Relaxed structures: Sr2Rh2GeSi

One point defect at a time was put into Sr2Rh2GeSi: Sr vacancy (next to 4 Rh and 4 Si); Rh vacancy; Si interstitial. The perfect cell has 24 atoms. Its lattice was held, and the atoms relaxed.

Sr2Rh2GeSi (P4mm), relaxed in r2SCAN (our DFT code):
{"group": "P4mm", "cell": {"a": 4.11, "c": 8.907}, "sites": [["Ge", "1a", 0, 0, 0.4565], ["Rh", "2c", 0, 0.5, 0.3039], ["Si", "1b", 0.5, 0.5, 0.1726], ["Sr", "1a", 0, 0, 0.005], ["Sr", "1b", 0.5, 0.5, 0.6123]]}

Sr2Rh2GeSi (P4mm), relaxed in vdW-DF3-opt2 (Quantum ESPRESSO):
{"group": "P4mm", "cell": {"a": 4.123, "c": 8.302}, "sites": [["Ge", "1b", 0.5, 0.5, 0.4702], ["Rh", "2c", 0, 0.5, 0.3045], ["Si", "1a", 0, 0, 0.1588], ["Sr", "1a", 0, 0, 0.6229], ["Sr", "1b", 0.5, 0.5, 0.9934]]}

Sr2Rh2GeSi (P4mm), relaxed in r2SCAN+rVV10 (our DFT code):
{"group": "P4mm", "cell": {"a": 4.102, "c": 8.719}, "sites": [["Ge", "1a", 0, 0, 0.4601], ["Rh", "2c", 0, 0.5, 0.304], ["Si", "1b", 0.5, 0.5, 0.1692], ["Sr", "1a", 0, 0, 0.0011], ["Sr", "1b", 0.5, 0.5, 0.6158]]}

A neutral Sr vacancy (next to 4 Rh and 4 Si) in Sr2Rh2GeSi (P4mm), 24-atom cell, relaxed in r2SCAN (our DFT code):
{"group": "I4mm", "cell": {"a": 8.22, "c": 17.814}, "sites": [["Ge", "2a", 0, 0, 0.2694], ["Ge", "2a", 0, 0, 0.7744], ["Ge", "4b", 0, 0.5, 0.272], ["Rh", "8d", 0, 0.2494, 0.3472], ["Rh", "8d", 0, 0.2502, 0.8483], ["Si", "8c", 0.2499, 0.2499, 0.9131], ["Sr", "2a", 0, 0, 0.4958], ["Sr", "4b", 0, 0.5, 0.4962], ["Sr", "8c", 0.2485, 0.2485, 0.6948]]}

A neutral Sr vacancy (next to 4 Rh and 4 Si) in Sr2Rh2GeSi (P4mm), 24-atom cell, relaxed in PBEsol (our DFT code):
{"group": "I4mm", "cell": {"a": 8.192, "c": 16.846}, "sites": [["Ge", "2a", 0, 0, 0.2671], ["Ge", "2a", 0, 0, 0.7677], ["Ge", "4b", 0, 0.5, 0.2674], ["Rh", "8d", 0, 0.2493, 0.8482], ["Rh", "8d", 0, 0.2501, 0.3483], ["Si", "8c", 0.2486, 0.2486, 0.9183], ["Sr", "2a", 0, 0, 0.5004], ["Sr", "4b", 0, 0.5, 0.0001], ["Sr", "8c", 0.2492, 0.2492, 0.1901]]}

A neutral Sr vacancy (next to 4 Rh and 4 Si) in Sr2Rh2GeSi (P4mm), 24-atom cell, relaxed in vdW-DF3-opt2 (Quantum ESPRESSO):
{"group": "I4mm", "cell": {"a": 8.247, "c": 16.604}, "sites": [["Ge", "2a", 0, 0, 0.2663], ["Ge", "2a", 0, 0, 0.7652], ["Ge", "4b", 0, 0.5, 0.2658], ["Rh", "8d", 0, 0.249, 0.8478], ["Rh", "8d", 0, 0.2503, 0.3484], ["Si", "8c", 0.2479, 0.2479, 0.9208], ["Sr", "2a", 0, 0, 0.5022], ["Sr", "4b", 0, 0.5, 0.0021], ["Sr", "8c", 0.2485, 0.2485, 0.1881]]}

A neutral Sr vacancy (next to 4 Rh and 4 Si) in Sr2Rh2GeSi (P4mm), 24-atom cell, relaxed in r2SCAN+rVV10 (our DFT code):
{"group": "I4mm", "cell": {"a": 8.203, "c": 17.438}, "sites": [["Ge", "2a", 0, 0, 0.2686], ["Ge", "2a", 0, 0, 0.772], ["Ge", "4b", 0, 0.5, 0.2704], ["Rh", "8d", 0, 0.2497, 0.3476], ["Rh", "8d", 0, 0.2498, 0.8483], ["Si", "8c", 0.2493, 0.2493, 0.9152], ["Sr", "2a", 0, 0, 0.4979], ["Sr", "4b", 0, 0.5, 0.4983], ["Sr", "8c", 0.2495, 0.2495, 0.6924]]}

A neutral Rh vacancy in Sr2Rh2GeSi (P4mm), 24-atom cell, relaxed in r2SCAN (our DFT code):
{"group": "Imm2", "cell": {"a": 8.22, "b": 8.22, "c": 17.814}, "sites": [["Ge", "4d", 0, 0.2543, 0.7684], ["Ge", "4d", 0, 0.2702, 0.2855], ["Rh", "2a", 0, 0, 0.3483], ["Rh", "2a", 0, 0, 0.8453], ["Rh", "2b", 0, 0.5, 0.8478], ["Rh", "8e", 0.244, 0.2534, 0.8482], ["Si", "4c", 0.2419, 0.5, 0.4032], ["Si", "4c", 0.2467, 0.5, 0.9155], ["Sr", "4c", 0.241, 0, 0.1976], ["Sr", "4c", 0.246, 0.5, 0.1953], ["Sr", "4d", 0, 0.2451, 0.9956], ["Sr", "4d", 0, 0.2543, 0.4936]]}

A neutral Rh vacancy in Sr2Rh2GeSi (P4mm), 24-atom cell, relaxed in PBEsol (our DFT code):
{"group": "Imm2", "cell": {"a": 8.192, "b": 8.192, "c": 16.846}, "sites": [["Ge", "4d", 0, 0.2545, 0.7627], ["Ge", "4d", 0, 0.2752, 0.2832], ["Rh", "2a", 0, 0, 0.3484], ["Rh", "2a", 0, 0, 0.845], ["Rh", "2b", 0, 0.5, 0.8477], ["Rh", "8e", 0.243, 0.2542, 0.8482], ["Si", "4c", 0.2393, 0.5, 0.406], ["Si", "4c", 0.2464, 0.5, 0.9207], ["Sr", "4c", 0.2389, 0, 0.1949], ["Sr", "4c", 0.2465, 0.5, 0.1902], ["Sr", "4d", 0, 0.2437, 0.9989], ["Sr", "4d", 0, 0.255, 0.4983]]}

A neutral Rh vacancy in Sr2Rh2GeSi (P4mm), 24-atom cell, relaxed in vdW-DF3-opt2 (Quantum ESPRESSO):
{"group": "Imm2", "cell": {"a": 8.247, "b": 8.247, "c": 16.604}, "sites": [["Ge", "4d", 0, 0.2546, 0.7611], ["Ge", "4d", 0, 0.2708, 0.2802], ["Rh", "2a", 0, 0, 0.3485], ["Rh", "2a", 0, 0, 0.845], ["Rh", "2b", 0, 0.5, 0.8476], ["Rh", "8e", 0.2436, 0.2541, 0.8479], ["Si", "4c", 0.2395, 0.5, 0.4082], ["Si", "4c", 0.2463, 0.5, 0.9231], ["Sr", "4c", 0.2398, 0, 0.1926], ["Sr", "4c", 0.2461, 0.5, 0.1891], ["Sr", "4d", 0, 0.2435, 0.0008], ["Sr", "4d", 0, 0.2553, 0.5003]]}

A neutral Rh vacancy in Sr2Rh2GeSi (P4mm), 24-atom cell, relaxed in r2SCAN+rVV10 (our DFT code):
{"group": "Imm2", "cell": {"a": 8.203, "b": 8.203, "c": 17.438}, "sites": [["Ge", "4d", 0, 0.2543, 0.7664], ["Ge", "4d", 0, 0.2706, 0.2843], ["Rh", "2a", 0, 0, 0.3485], ["Rh", "2a", 0, 0, 0.8451], ["Rh", "2b", 0, 0.5, 0.8477], ["Rh", "8e", 0.2438, 0.2537, 0.8481], ["Si", "4c", 0.2412, 0.5, 0.4043], ["Si", "4c", 0.2466, 0.5, 0.9175], ["Sr", "4c", 0.2404, 0, 0.196], ["Sr", "4c", 0.2461, 0.5, 0.193], ["Sr", "4d", 0, 0.2444, 0.9973], ["Sr", "4d", 0, 0.2546, 0.496]]}

A neutral Si interstitial in Sr2Rh2GeSi (P4mm), 24-atom cell, relaxed in r2SCAN (our DFT code):
{"group": "I4mm", "cell": {"a": 8.22, "c": 17.814}, "sites": [["Ge", "8c", 0.2487, 0.2487, 0.5299], ["Rh", "8d", 0, 0.2508, 0.6057], ["Rh", "8d", 0, 0.2518, 0.1055], ["Si", "2a", 0, 0, 0.169], ["Si", "2a", 0, 0, 0.6713], ["Si", "2a", 0, 0, 0.8008], ["Si", "4b", 0, 0.5, 0.1721], ["Sr", "2a", 0, 0, 0.4551], ["Sr", "2a", 0, 0, 0.9617], ["Sr", "4b", 0, 0.5, 0.4502], ["Sr", "8c", 0.245, 0.245, 0.2564]]}

A neutral Si interstitial in Sr2Rh2GeSi (P4mm), 24-atom cell, relaxed in PBEsol (our DFT code):
{"group": "I4mm", "cell": {"a": 8.192, "c": 16.846}, "sites": [["Ge", "8c", 0.2491, 0.2491, 0.5246], ["Rh", "8d", 0, 0.2525, 0.1064], ["Rh", "8d", 0, 0.2534, 0.6044], ["Si", "2a", 0, 0, 0.1748], ["Si", "2a", 0, 0, 0.6685], ["Si", "2a", 0, 0, 0.8029], ["Si", "4b", 0, 0.5, 0.1782], ["Sr", "2a", 0, 0, 0.4502], ["Sr", "2a", 0, 0, 0.9658], ["Sr", "4b", 0, 0.5, 0.4449], ["Sr", "8c", 0.2462, 0.2462, 0.2606]]}

A neutral Si interstitial in Sr2Rh2GeSi (P4mm), 24-atom cell, relaxed in vdW-DF3-opt2 (Quantum ESPRESSO):
{"group": "I4mm", "cell": {"a": 8.247, "c": 16.604}, "sites": [["Ge", "8c", 0.2492, 0.2492, 0.5227], ["Rh", "8d", 0, 0.2531, 0.1066], ["Rh", "8d", 0, 0.2544, 0.6035], ["Si", "2a", 0, 0, 0.1772], ["Si", "2a", 0, 0, 0.6672], ["Si", "2a", 0, 0, 0.8033], ["Si", "4b", 0, 0.5, 0.181], ["Sr", "2a", 0, 0, 0.4482], ["Sr", "2a", 0, 0, 0.9674], ["Sr", "4b", 0, 0.5, 0.443], ["Sr", "8c", 0.2463, 0.2463, 0.2626]]}

A neutral Si interstitial in Sr2Rh2GeSi (P4mm), 24-atom cell, relaxed in r2SCAN+rVV10 (our DFT code):
{"group": "I4mm", "cell": {"a": 8.203, "c": 17.438}, "sites": [["Ge", "8c", 0.2487, 0.2487, 0.528], ["Rh", "8d", 0, 0.2517, 0.6053], ["Rh", "8d", 0, 0.2522, 0.1057], ["Si", "2a", 0, 0, 0.1708], ["Si", "2a", 0, 0, 0.6706], ["Si", "2a", 0, 0, 0.8019], ["Si", "4b", 0, 0.5, 0.1744], ["Sr", "2a", 0, 0, 0.4532], ["Sr", "2a", 0, 0, 0.9632], ["Sr", "4b", 0, 0.5, 0.4475], ["Sr", "8c", 0.245, 0.245, 0.2584]]}
